Relaxed structures: Cu6InGa

One point defect at a time was put into Cu6InGa: In-on-Cu antisite (site 1 of 2); Cu vacancy (site 2 of 2); In-on-Cu antisite (site 2 of 2). The perfect cell has 24 atoms. Its lattice was held, and the atoms relaxed.

A neutral In-on-Cu antisite (site 1 of 2) in Cu6InGa (P-6m2), 24-atom cell, relaxed in r2SCAN:
24
Lattice="2.6581 4.604 4.253 -5.3162 0 4.253 2.6581 -4.604 4.253" pbc="T T T"
In 0.049 0.113 4.214
In 2.64 -4.594 4.253
In -1.239 -2.354 4.253
Cu 1.417 -2.242 4.291
Cu -2.664 0.013 4.262
Cu 2.665 0.098 4.267
Cu 1.359 2.328 4.267
Cu 2.686 3.019 6.329
Ga -0.094 3.081 6.283
Cu -1.271 -3.836 6.43
Cu 1.225 -3.819 6.358
Cu 0.057 -1.58 6.407
Ga 2.688 -1.552 6.38
Cu 1.396 0.741 6.352
Cu -3.903 0.828 6.352
Cu -1.376 0.794 6.38
Cu 3.92 0.849 6.402
Cu -2.669 2.966 6.407
Ga -2.715 -1.459 6.476
Cu 1.248 -2.357 8.492
Cu -1.337 -2.341 8.492
In -0.074 -0.099 8.545
Cu 2.65 -0.106 8.468
Cu -1.343 2.301 8.497

A neutral In-on-Cu antisite (site 1 of 2) in Cu6InGa (P-6m2), 24-atom cell, relaxed in PBEsol:
24
Lattice="2.6464 4.5838 4.2348 -5.2929 0 4.2348 2.6464 -4.5838 4.2348" pbc="T T T"
In 2.63 -4.574 4.235
In -1.238 -2.341 4.235
Cu -2.653 0.014 4.245
In 0.048 0.11 4.198
Cu 2.653 0.094 4.25
Cu 1.354 2.316 4.248
Cu 1.408 -2.237 4.274
Cu 1.222 -3.805 6.331
Cu 1.389 0.74 6.326
Cu -3.888 0.824 6.326
Cu 2.674 3.008 6.304
Ga -0.093 3.068 6.254
Cu -1.268 -3.819 6.4
Cu 0.054 -1.573 6.379
Ga 2.675 -1.545 6.352
Cu -1.368 0.79 6.352
Cu 3.906 0.844 6.373
Cu -2.657 2.956 6.378
Ga -2.703 -1.453 6.45
Cu 2.641 -0.101 8.431
Cu -1.329 -2.331 8.457
Cu 1.245 -2.345 8.454
In -0.071 -0.097 8.507
Cu -1.338 2.29 8.46

A neutral Cu vacancy (site 2 of 2) in Cu6InGa (P-6m2), 24-atom cell, relaxed in r2SCAN:
23
Lattice="2.6581 4.604 4.253 -5.3162 0 4.253 2.6581 -4.604 4.253" pbc="T T T"
In -0.061 0.049 0.188
In -0.073 0.029 4.065
Cu 1.313 -2.267 4.243
Cu -1.307 -2.304 4.256
Cu -2.696 -0.003 4.263
Cu 2.646 0.034 4.259
Cu 1.281 2.33 4.253
Cu 1.344 0.73 6.333
Cu -1.32 0.836 6.333
Cu -1.223 -3.812 6.398
Cu 0.031 -1.639 6.361
Ga 2.632 -1.594 6.36
Ga -2.638 -1.546 6.38
Cu 3.933 0.725 6.426
Cu -3.777 0.876 6.396
Cu 2.669 2.833 6.363
Cu -2.618 3.075 6.426
Ga 0.038 3.121 6.399
Cu -1.317 -2.32 8.503
Cu 1.288 -2.295 8.509
In -0.015 0.009 8.506
Cu 2.632 0.032 8.503
Cu -1.364 2.295 8.5

A neutral Cu vacancy (site 2 of 2) in Cu6InGa (P-6m2), 24-atom cell, relaxed in PBEsol:
23
Lattice="2.6464 4.5838 4.2348 -5.2929 0 4.2348 2.6464 -4.5838 4.2348" pbc="T T T"
In -0.063 0.049 0.195
In -0.074 0.03 4.04
Cu -1.303 -2.294 4.237
Cu 1.304 -2.26 4.225
Cu -2.684 0.001 4.244
Cu 2.635 0.031 4.241
Cu 1.28 2.317 4.235
Cu 0.027 -1.629 6.332
Ga 2.616 -1.593 6.336
Cu 1.335 0.722 6.304
Cu -1.309 0.831 6.306
Cu 2.658 2.817 6.336
Cu -1.222 -3.793 6.372
Ga -2.629 -1.538 6.352
Cu 3.919 0.718 6.398
Cu -3.757 0.874 6.368
Cu -2.604 3.066 6.4
Ga 0.041 3.114 6.369
Cu -1.311 -2.308 8.467
Cu 1.281 -2.286 8.473
In -0.014 0.008 8.47
Cu 2.621 0.033 8.466
Cu -1.356 2.286 8.464

A neutral In-on-Cu antisite (site 2 of 2) in Cu6InGa (P-6m2), 24-atom cell, relaxed in r2SCAN:
24
Lattice="2.6581 4.604 4.253 -5.3162 0 4.253 2.6581 -4.604 4.253" pbc="T T T"
Cu -1.295 -2.302 4.246
Cu 1.355 -2.28 4.192
Cu -2.664 -0.033 4.314
In 0.063 -0.012 4.347
Cu -1.316 2.326 4.3
Cu 1.342 2.295 4.253
Cu -1.376 -3.768 6.345
In 1.198 -3.761 6.38
Ga -2.673 -1.526 6.38
Cu -0.083 -1.528 6.414
Ga 2.764 -1.408 6.355
Cu -3.939 0.788 6.385
Cu -1.43 0.761 6.39
Cu 1.457 0.835 6.4
Cu 3.942 0.858 6.369
Cu -2.653 2.925 6.359
Ga -0.056 2.915 6.404
Cu 2.664 3.017 6.374
In -2.616 4.555 8.412
Cu -1.312 -2.332 8.513
Cu -2.641 0.03 8.496
In -0.002 0.001 8.506
Cu 2.644 -0.023 8.459
Cu -1.346 2.272 8.516

A neutral In-on-Cu antisite (site 2 of 2) in Cu6InGa (P-6m2), 24-atom cell, relaxed in PBEsol:
24
Lattice="2.6464 4.5838 4.2348 -5.2929 0 4.2348 2.6464 -4.5838 4.2348" pbc="T T T"
Cu -1.288 -2.292 4.229
Cu 1.348 -2.27 4.176
Cu 1.334 2.285 4.235
Cu -2.653 -0.033 4.294
In 0.061 -0.012 4.327
Cu -1.313 2.315 4.281
Cu -1.369 -3.755 6.318
Ga 2.75 -1.404 6.327
Cu 3.926 0.852 6.342
Cu -2.642 2.916 6.333
Cu 2.653 3.004 6.347
In 1.195 -3.746 6.352
Ga -2.66 -1.52 6.352
Cu -0.079 -1.521 6.386
Cu -3.922 0.784 6.358
Cu -1.421 0.758 6.362
Cu 1.446 0.83 6.372
Ga -0.055 2.904 6.377
Cu 2.632 -0.021 8.423
In -2.606 4.536 8.377
Cu -1.305 -2.323 8.476
Cu -2.63 0.031 8.46
In -0.002 0.001 8.47
Cu -1.342 2.262 8.479
